Relaxed structures: Ge3N4

In Ge3N4, one Ge atom in 18 was replaced by Mn or Au. All runs used one cell of 42 atoms, in which the atoms and the lattice relaxed.

Mn substituting for Ge in Ge3N4 (P63/m), 1 in 18, spin-polarized, relaxed in HSE06:
42
Lattice="8.0649 0.0411 0 -3.9967 6.9279 0 0 0 9.2267" pbc="T T T"
N 5.486 0.216 0.769
N 1.5 2.215 0.769
Mn -0.258 2.886 0.769
N 0.066 4.63 0.769
N 5.172 4.685 0.769
Ge 1.781 5.337 0.769
Ge -1.433 5.769 0.769
Ge 5.482 1.205 2.314
Ge 2.346 1.677 2.298
N -1.106 2.244 2.301
N 4.052 2.341 2.317
Ge 4.323 4.146 2.311
N 2.626 4.868 2.314
N -1.453 6.758 2.303
N 1.466 2.119 3.844
Ge -0.249 2.793 3.832
N 0.01 4.615 3.821
N 5.163 4.686 3.848
Ge 1.712 5.303 3.846
Ge -1.427 5.753 3.845
N 5.485 0.2 3.85
Ge 5.491 1.207 5.382
Ge 2.35 1.655 5.382
N -1.089 2.266 5.382
N 4.05 2.337 5.382
Ge 4.308 4.147 5.382
N 2.597 4.836 5.382
N -1.45 6.748 5.382
N 5.485 0.2 6.914
N 1.466 2.119 6.921
Ge -0.249 2.793 6.932
N 0.01 4.615 6.943
N 5.163 4.686 6.916
Ge 1.712 5.303 6.918
Ge -1.427 5.753 6.92
N 4.052 2.341 8.447
Ge 5.482 1.205 8.451
Ge 2.346 1.677 8.467
N -1.106 2.244 8.463
Ge 4.323 4.146 8.454
N 2.626 4.868 8.45
N -1.453 6.758 8.461

Mn substituting for Ge in Ge3N4 (P63/m), 1 in 18, spin-polarized, relaxed in PBEsol:
42
Lattice="8.0837 0.0377 0 -4.0091 6.949 0 0 0 9.2421" pbc="T T T"
N 5.483 0.198 0.77
N 1.481 2.233 0.77
Mn -0.267 2.882 0.77
N 0.058 4.626 0.77
N 5.192 4.709 0.77
Ge 1.777 5.331 0.77
Ge -1.418 5.792 0.77
Ge 5.485 1.194 2.316
Ge 2.346 1.696 2.302
N -1.113 2.249 2.288
N 4.062 2.349 2.319
Ge 4.347 4.158 2.312
N 2.637 4.865 2.318
N -1.452 6.793 2.306
N 1.459 2.142 3.849
Ge -0.268 2.807 3.835
N 0.007 4.631 3.83
N 5.488 0.184 3.856
N 5.193 4.693 3.854
Ge 1.72 5.301 3.852
Ge -1.422 5.786 3.851
Ge 5.493 1.195 5.391
Ge 2.345 1.676 5.391
N -1.108 2.272 5.391
N 4.058 2.341 5.391
Ge 4.335 4.154 5.391
N 2.612 4.835 5.391
N -1.454 6.785 5.391
N 5.488 0.184 6.926
N 1.459 2.142 6.934
Ge -0.268 2.807 6.948
N 5.193 4.693 6.929
Ge 1.72 5.301 6.93
Ge -1.422 5.786 6.932
N 0.007 4.631 6.953
Ge 5.485 1.194 8.467
Ge 2.346 1.696 8.481
N -1.113 2.249 8.495
N 4.062 2.349 8.464
Ge 4.347 4.158 8.47
N 2.637 4.865 8.465
N -1.452 6.793 8.476

Mn substituting for Ge in Ge3N4 (P63/m), 1 in 18, spin-polarized, relaxed in r2SCAN:
42
Lattice="8.0643 0.0433 0 -3.9946 6.9439 0 0 0 9.2331" pbc="T T T"
N 5.491 0.221 0.769
N 1.494 2.224 0.769
Mn -0.262 2.894 0.769
N 0.069 4.651 0.769
N 5.182 4.691 0.769
Ge 1.781 5.354 0.769
Ge -1.426 5.785 0.769
Ge 5.483 1.207 2.316
Ge 2.343 1.682 2.3
N -1.104 2.247 2.303
N 4.052 2.347 2.316
Ge 4.326 4.155 2.311
N 2.631 4.88 2.315
N -1.456 6.778 2.306
N 1.466 2.131 3.847
Ge -0.251 2.805 3.835
N 0.01 4.628 3.826
Ge 1.715 5.315 3.848
Ge -1.427 5.769 3.847
N 5.479 0.198 3.854
N 5.17 4.691 3.851
Ge 5.491 1.208 5.386
Ge 2.348 1.66 5.386
N -1.091 2.271 5.386
N 4.051 2.341 5.386
Ge 4.312 4.154 5.386
N 2.601 4.847 5.386
N -1.454 6.767 5.386
N 5.479 0.198 6.918
N 1.466 2.131 6.925
Ge -0.251 2.805 6.937
N 0.01 4.628 6.946
N 5.17 4.691 6.921
Ge 1.715 5.315 6.923
Ge -1.427 5.769 6.925
Ge 5.483 1.207 8.456
Ge 2.343 1.682 8.472
N -1.104 2.247 8.469
N 4.052 2.347 8.456
Ge 4.326 4.155 8.461
N 2.631 4.88 8.457
N -1.456 6.778 8.466

Mn substituting for Ge in Ge3N4 (P63/m), 1 in 18, spin-polarized, relaxed in r2SCAN+rVV10:
42
Lattice="8.0478 0.0461 0 -3.984 6.9293 0 0 0 9.2184" pbc="T T T"
N 5.473 0.215 0.768
N 1.489 2.236 0.768
Mn -0.269 2.891 0.768
N 0.072 4.643 0.768
N 5.183 4.681 0.768
Ge 1.783 5.338 0.768
Ge -1.417 5.78 0.768
Ge 5.468 1.199 2.313
Ge 2.336 1.688 2.296
N -1.104 2.235 2.299
N 4.045 2.344 2.313
Ge 4.327 4.147 2.307
N 2.633 4.869 2.312
N -1.453 6.772 2.302
N 5.462 0.192 3.848
N 1.462 2.137 3.841
Ge -0.256 2.799 3.829
N 0.011 4.619 3.818
N 5.169 4.682 3.845
Ge 1.715 5.298 3.842
Ge -1.419 5.764 3.841
Ge 5.477 1.201 5.377
Ge 2.342 1.665 5.377
N -1.092 2.263 5.377
N 4.045 2.338 5.377
Ge 4.312 4.146 5.377
N 2.601 4.834 5.377
N -1.45 6.76 5.377
N 5.462 0.192 6.907
N 1.462 2.137 6.914
Ge -0.256 2.799 6.926
N 0.011 4.619 6.936
N 5.169 4.682 6.91
Ge 1.715 5.298 6.913
Ge -1.419 5.764 6.914
Ge 5.468 1.199 8.442
N 4.045 2.344 8.442
Ge 4.327 4.147 8.448
N 2.633 4.869 8.443
Ge 2.336 1.688 8.459
N -1.104 2.235 8.456
N -1.453 6.772 8.453

Au substituting for Ge in Ge3N4 (P63/m), 1 in 18, spin-polarized, relaxed in HSE06 (doubtful: two programs disagree under PBEsol):
42
Lattice="7.92 0.104 -0.0166 -3.8712 6.9916 -0.0538 -0.0184 -0.0819 9.2799" pbc="T T T"
N 0.131 4.971 0.357
Ge 1.842 5.454 0.671
Ge -1.346 5.97 0.698
N 5.421 0.268 0.761
N 1.423 2.413 0.84
N 5.412 4.518 0.771
Au -0.481 3.195 0.963
N 2.672 4.974 2.237
Ge 2.244 1.728 2.343
N 3.977 2.342 2.313
Ge 4.306 4.131 2.289
N -1.51 6.855 2.283
Ge 5.379 1.158 2.359
N -0.982 1.924 2.455
N 0.01 4.616 3.689
N 5.137 4.674 3.825
Ge 1.722 5.313 3.797
Ge -1.399 5.802 3.815
N 5.278 0.136 3.893
N 1.491 2.231 3.918
Ge -0.262 2.772 3.882
N 2.615 4.885 5.345
Ge 5.415 1.159 5.418
Ge 2.31 1.659 5.441
N -1.064 2.208 5.415
N 4.01 2.32 5.428
Ge 4.289 4.126 5.366
N -1.49 6.796 5.368
N 0.032 4.667 6.83
Ge -0.276 2.855 6.933
N 5.155 4.651 6.901
Ge 1.755 5.315 6.908
Ge -1.409 5.807 6.918
N 5.355 0.149 6.954
N 1.452 2.226 6.956
N -1.139 2.176 8.358
Ge 4.36 4.05 8.443
N 2.741 4.927 8.441
Ge 5.372 1.155 8.493
Ge 2.176 1.717 8.544
N 3.93 2.286 8.533
N -1.639 6.846 8.452

Au substituting for Ge in Ge3N4 (P63/m), 1 in 18, spin-polarized, relaxed in PBEsol (doubtful: two programs disagree under PBEsol):
42
Lattice="7.9392 0.1036 -0.0063 -3.8813 7.0081 -0.0405 -0.0068 -0.0578 9.2915" pbc="T T T"
N 0.131 4.986 0.374
Ge 1.862 5.455 0.695
Ge -1.349 6.011 0.714
N 5.394 0.25 0.773
N 1.462 2.505 0.841
N 5.442 4.535 0.787
Au -0.49 3.21 0.947
Ge 2.254 1.764 2.345
N 4.001 2.358 2.33
Ge 4.337 4.15 2.312
N 2.703 5.006 2.267
N -1.529 6.898 2.301
Ge 5.397 1.159 2.366
N -0.952 1.896 2.439
N 0.014 4.643 3.727
N 5.184 4.681 3.849
Ge 1.738 5.322 3.827
Ge -1.39 5.844 3.836
N 5.262 0.131 3.902
N 1.503 2.294 3.921
Ge -0.277 2.792 3.877
Ge 5.418 1.155 5.432
N -1.064 2.197 5.419
N 4.025 2.337 5.444
Ge 4.323 4.142 5.392
N 2.648 4.919 5.376
N -1.514 6.842 5.389
Ge 2.311 1.698 5.45
N 0.028 4.678 6.886
N 5.207 4.657 6.927
Ge 1.765 5.317 6.939
Ge -1.398 5.853 6.943
N 5.307 0.133 6.965
N 1.465 2.299 6.965
Ge -0.306 2.852 6.959
N -1.097 2.118 8.403
Ge 5.389 1.159 8.501
Ge 4.393 4.077 8.473
N 2.778 4.975 8.471
N -1.659 6.9 8.474
Ge 2.185 1.763 8.555
N 3.952 2.31 8.55

Au substituting for Ge in Ge3N4 (P63/m), 1 in 18, spin-polarized, relaxed in r2SCAN (doubtful: two programs disagree under PBEsol):
42
Lattice="7.951 0.1001 -0.0085 -3.8899 6.9965 -0.0516 -0.0091 -0.0738 9.2838" pbc="T T T"
N 0.126 4.982 0.377
Ge 1.845 5.462 0.68
Ge -1.368 5.975 0.702
N 5.429 0.269 0.768
N 1.485 2.451 0.84
N 5.396 4.55 0.77
Au -0.463 3.185 0.963
N 2.678 4.987 2.249
Ge 2.274 1.733 2.349
N 4.008 2.353 2.325
Ge 4.316 4.149 2.295
N -1.516 6.864 2.29
Ge 5.407 1.162 2.366
N -0.957 1.887 2.458
N 0.008 4.616 3.706
N 5.157 4.679 3.833
Ge 1.723 5.318 3.808
Ge -1.404 5.806 3.821
N 5.28 0.135 3.9
N 1.511 2.246 3.919
Ge -0.253 2.764 3.884
Ge 5.433 1.16 5.425
Ge 2.327 1.666 5.444
N -1.058 2.194 5.419
N 4.03 2.327 5.433
Ge 4.302 4.136 5.375
N 2.625 4.897 5.356
N -1.498 6.804 5.373
Ge -0.274 2.838 6.947
N 0.026 4.661 6.852
N 5.177 4.653 6.909
Ge 1.751 5.317 6.917
Ge -1.413 5.812 6.923
N 5.346 0.145 6.96
N 1.472 2.245 6.958
N -1.103 2.135 8.38
N 2.745 4.943 8.448
Ge 5.404 1.163 8.497
Ge 2.207 1.724 8.541
N 3.961 2.299 8.533
Ge 4.366 4.073 8.453
N -1.643 6.858 8.455

Au substituting for Ge in Ge3N4 (P63/m), 1 in 18, spin-polarized, relaxed in r2SCAN+rVV10:
42
Lattice="7.921 0.1004 -0.0126 -3.8748 6.9832 -0.0492 -0.0139 -0.0732 9.2687" pbc="T T T"
N 0.122 4.973 0.355
Ge 1.837 5.444 0.68
Ge -1.359 5.973 0.702
N 5.393 0.261 0.766
N 1.466 2.462 0.84
N 5.397 4.525 0.772
Au -0.479 3.185 0.96
N 2.676 4.981 2.245
Ge 2.255 1.738 2.343
N 3.989 2.346 2.319
Ge 4.307 4.136 2.292
N -1.524 6.858 2.287
Ge 5.381 1.153 2.361
N -0.951 1.874 2.452
N 0.006 4.61 3.688
N 5.148 4.662 3.827
Ge 1.72 5.302 3.802
Ge -1.399 5.803 3.816
N 5.248 0.129 3.892
N 1.505 2.262 3.913
Ge -0.262 2.763 3.875
N 2.623 4.893 5.348
Ge 5.41 1.151 5.415
Ge 2.312 1.671 5.435
N -1.055 2.184 5.409
N 4.015 2.321 5.424
Ge 4.293 4.124 5.367
N -1.508 6.799 5.366
N 0.023 4.656 6.826
N 5.314 0.14 6.948
N 1.468 2.263 6.946
Ge -0.283 2.839 6.934
N 5.169 4.634 6.901
Ge 1.747 5.303 6.906
Ge -1.409 5.81 6.915
N -1.079 2.097 8.366
Ge 4.353 4.062 8.441
N 2.741 4.94 8.437
N -1.657 6.853 8.444
Ge 5.376 1.154 8.483
Ge 2.184 1.731 8.53
N 3.941 2.294 8.523
